Monoclinic Sn3Ge3SeSTe4 from first principles

Sn3Ge3SeSTe4 was modelled from Sn3Ge3Se2Te4 (Cm; itself made from GeTe by substitution) by replacing 50% of the Se by S in an ordered pattern.

Our DFT code relaxed the cell in PBEsol, with our DFT code's soft PAW datasets, plane waves to 420 eV, Gaussian smearing of 0.02 eV. That geometry also served for the hybrid HSE06 (VASP). A copy was also relaxed with the machine-learned potential PET-OMat-S.

Computing times, on virtual CPUs of a shared AMD EPYC server
Method | k-points | One run
PBEsol (our DFT code) | 6×4×6 | 3.7 min on 1 CPU
r2SCAN (our DFT code) | 6×4×6 | 1.9 min on 2 CPUs
HSE06 (VASP) | 3×2×3 | not given
PBE0 (our DFT code) | 4×2×4 | 4.6 min on 2 CPUs
PET-OMat-S | n/a | under 1 s on 1 CPU
One run is the wall time to compute the 12-atom cell from scratch, at fixed geometry with those k-points, plus any analysis of its bands, orbitals and charges, which differs between methods. Semilocal runs correct the energies, forces and stresses of PBE0 (our DFT code) for a coarse k-mesh, and a single run's time leaves them out.

Spin-orbit coupling is left out of the properties listed below, though the crystal holds Te. The formation energy's elemental references include the S8 molecule.

data_Sn3Ge3SeSTe4
_symmetry_space_group_name_H-M 'Cm'
_symmetry_Int_Tables_number 8
_cell_length_a 22.148
_cell_length_b 4.198
_cell_length_c 7.3
_cell_angle_alpha 90
_cell_angle_beta 108.85
_cell_angle_gamma 90
loop_
_atom_site_label
_atom_site_fract_x
_atom_site_fract_y
_atom_site_fract_z
Ge1 0.4876 0 0.4816
Ge2 0.8257 0 0.5048
Ge3 0.1656 0 0.4836
S1 0.756 0 0.726
Se1 0.419 0 0.7306
Sn1 0.9905 0 0.9675
Sn2 0.6651 0 0.9736
Sn3 0.3222 0 0.942
Te1 0.0835 0 0.7226
Te2 0.5907 0 0.2601
Te3 0.9153 0 0.253
Te4 0.2579 0 0.2655

Property | Method and value
Band gap (eV) | PBEsol gives 0.19, HSE06 gives 0.46
Formation energy (eV/atom) | PBEsol gives −0.229, PET-OMat-S gives −0.225
Volume per atom (Å³) | PBEsol gives 26.77, PET-OMat-S gives 28.98
Bulk modulus (GPa) | PBEsol gives 40, PET-OMat-S gives 29

The PBEsol gap is so narrow that the bands may be crossed or inverted.

The polar vibrations of monochalcogenides of Ge, Sn or Pb are sensitive to the pseudopotential, the basis and, with a narrow gap or none, the k-mesh. Under one functional, two programs can differ on them by tens of cm⁻¹, and even on whether the cell is stable, so a difference between methods needn't come from the functional. At 0 K, PBEsol finds no imaginary vibration at the zone centre.